Crystal record: Sc6Sn2N (P-3m1)

This crystal was built from Sc6Sn2O (P-3m1) by replacing O by N.

r2SCAN: meta-GGA DFT (our DFT code), gave the structure
PBEsol: plane-wave DFT (our DFT code), relaxed for itself

Computing times, on virtual CPUs of a shared Intel Xeon server
Method | k-points | One run
r2SCAN (our DFT code) | 6×6×7 | 97 s on 1 CPU
PBEsol (our DFT code) | 6×6×7 | 50 s on 1 CPU
r2SCAN-L (VASP) | 6×6×7 | not given
r2SCAN+rVV10 (our DFT code) | 6×6×7 | 53 s on 1 CPU
HSE06 (our DFT code) | 6×6×7 | 1.7 min on 6 CPUs
One run is the wall time to compute the 9-atom cell from scratch, at fixed geometry with those k-points, plus any analysis of its bands, orbitals and charges, which differs between methods.

The resistivity is only the part that phonons cause in a perfect, ordered crystal, by the Boltzmann equation with harmonic phonons and no thermal expansion. In tests, half of 74 compounds measured 1.1 to 2 times r2SCAN's value, or 1.2 to 2.1 times PBEsol's, in part from their defects. A quarter measured more, carbides often several times as much, and a few about a third less than was computed. With a mean free path under about 3 nm a real metal's resistivity begins to saturate. That is left out, and may be why PBEsol puts titanium's and vanadium's about 25% high. Vanadium's is 60% high in r2SCAN, which makes its coupling too strong. The mean over directions is the inverse of the mean conductivity, and is near a polycrystal's value.

Property | r2SCAN | PBEsol
Formation energy (eV/atom) | −0.936 | −0.927
Volume per atom (Å³) | 20.07 | 19.45
Resistivity from phonons at 300 K (mean over directions), in μΩ cm | 84.8 | 63.3
Bulk modulus (GPa) | n/a | 85

It has no band gap in r2SCAN, and the states at the Fermi level are mainly Sc d. It has none in HSE06 either.

At 0 K, r2SCAN finds no imaginary vibration in a supercell of 72 atoms.

The crystal is trigonal (P-3m1). Its primitive cell in POSCAR format:
Sc6Sn2N
1.0
6.3351 0 0
-3.1676 5.4864 0
0 0 5.1968
N Sc Sn
1 6 2
Direct
0 0 0
0.1648 0.8352 0.241
0.8352 0.1648 0.759
0.1648 0.3295 0.241
0.8352 0.6705 0.759
0.6705 0.8352 0.241
0.3295 0.1648 0.759
0.3333 0.6667 0.7406
0.6667 0.3333 0.2594